Relaxed structures: RbZn2BO3Cl2

In RbZn2BO3Cl2, a fraction x of the Zn atoms was replaced by Cd. Every composition used one cell of 9 atoms with 2 of these sites, and the atoms and the lattice relaxed.

RbZn2BO3Cl2 (R32), relaxed in vdW-DF3-opt1 (Quantum ESPRESSO):
{"group": "R32", "cell": {"a": 4.968, "c": 26.573}, "sites": [["B", "3b", 0, 0, 0.5], ["Cl", "6c", 0, 0, 0.2776], ["O", "9e", 0, 0.7225, 0.5], ["Rb", "3a", 0, 0, 0], ["Zn", "6c", 0, 0, 0.1932]]}

RbZn2BO3Cl2 (R32), relaxed in LDA (VASP):
{"group": "R32", "cell": {"a": 4.935, "c": 25.861}, "sites": [["B", "3b", 0, 0, 0.5], ["Cl", "6c", 0, 0, 0.2792], ["O", "9e", 0, 0.7223, 0.5], ["Rb", "3a", 0, 0, 0], ["Zn", "6c", 0, 0, 0.1934]]}

RbZnCdBO3Cl2 (R3), relaxed in PBEsol (our DFT code):
{"group": "R3", "cell": {"a": 5.103, "c": 27.656}, "sites": [["B", "3a", 0, 0, 0.5033], ["Cd", "3a", 0, 0, 0.804], ["Cl", "3a", 0, 0, 0.2772], ["Cl", "3a", 0, 0, 0.716], ["O", "9b", 0.0778, 0.6938, 0.1693], ["Rb", "3a", 0, 0, 0.9956], ["Zn", "3a", 0, 0, 0.1961]]}

RbZnCdBO3Cl2 (R3), relaxed in r2SCAN (our DFT code):
{"group": "R3", "cell": {"a": 5.109, "c": 28.087}, "sites": [["B", "3a", 0, 0, 0.5032], ["Cd", "3a", 0, 0, 0.8046], ["Cl", "3a", 0, 0, 0.276], ["Cl", "3a", 0, 0, 0.7171], ["O", "9b", 0.0801, 0.6959, 0.1691], ["Rb", "3a", 0, 0, 0.9958], ["Zn", "3a", 0, 0, 0.1958]]}

RbZnCdBO3Cl2 (R3), relaxed in vdW-DF3-opt1 (Quantum ESPRESSO):
{"group": "R3", "cell": {"a": 5.102, "c": 27.192}, "sites": [["B", "3a", 0, 0, 0.4965], ["Cd", "3a", 0, 0, 0.1964], ["Cl", "3a", 0, 0, 0.2859], ["Cl", "3a", 0, 0, 0.7211], ["O", "9b", 0.0272, 0.7444, 0.4972], ["Rb", "3a", 0, 0, 0.0048], ["Zn", "3a", 0, 0, 0.8035]]}

RbZnCdBO3Cl2 (R3), relaxed in LDA (VASP):
{"group": "R3", "cell": {"a": 5.069, "c": 26.411}, "sites": [["B", "3a", 0, 0, 0.5034], ["Cd", "3a", 0, 0, 0.8033], ["Cl", "3a", 0, 0, 0.2807], ["Cl", "3a", 0, 0, 0.7121], ["O", "9b", 0.0781, 0.6948, 0.1694], ["Rb", "3a", 0, 0, 0.9954], ["Zn", "3a", 0, 0, 0.1968]]}

RbCd2BO3Cl2 (R32), relaxed in HSE06 (our DFT code):
{"group": "R32", "cell": {"a": 5.242, "c": 29.341}, "sites": [["B", "3b", 0, 0, 0.5], ["Cd", "6c", 0, 0, 0.1984], ["Cl", "6c", 0, 0, 0.2822], ["O", "9e", 0, 0.7382, 0.5], ["Rb", "3a", 0, 0, 0]]}

RbCd2BO3Cl2 (R32), relaxed in vdW-DF3-opt1 (Quantum ESPRESSO):
{"group": "R32", "cell": {"a": 5.239, "c": 27.84}, "sites": [["B", "3b", 0, 0, 0.5], ["Cd", "6c", 0, 0, 0.1996], ["Cl", "6c", 0, 0, 0.2871], ["O", "9e", 0, 0.7368, 0.5], ["Rb", "3a", 0, 0, 0]]}

RbCd2BO3Cl2 (R32), relaxed in LDA (VASP):
{"group": "R32", "cell": {"a": 5.208, "c": 27.01}, "sites": [["B", "3b", 0, 0, 0.5], ["Cd", "6c", 0, 0, 0.2001], ["Cl", "6c", 0, 0, 0.2892], ["O", "9e", 0, 0.7368, 0.5], ["Rb", "3a", 0, 0, 0]]}

RbCd2BO3Cl2 (R32), relaxed in r2SCAN+D4 (our DFT code):
{"group": "R32", "cell": {"a": 5.238, "c": 28.55}, "sites": [["B", "3b", 0, 0, 0.5], ["Cd", "6c", 0, 0, 0.199], ["Cl", "6c", 0, 0, 0.2848], ["O", "9e", 0, 0.7377, 0.5], ["Rb", "3a", 0, 0, 0]]}
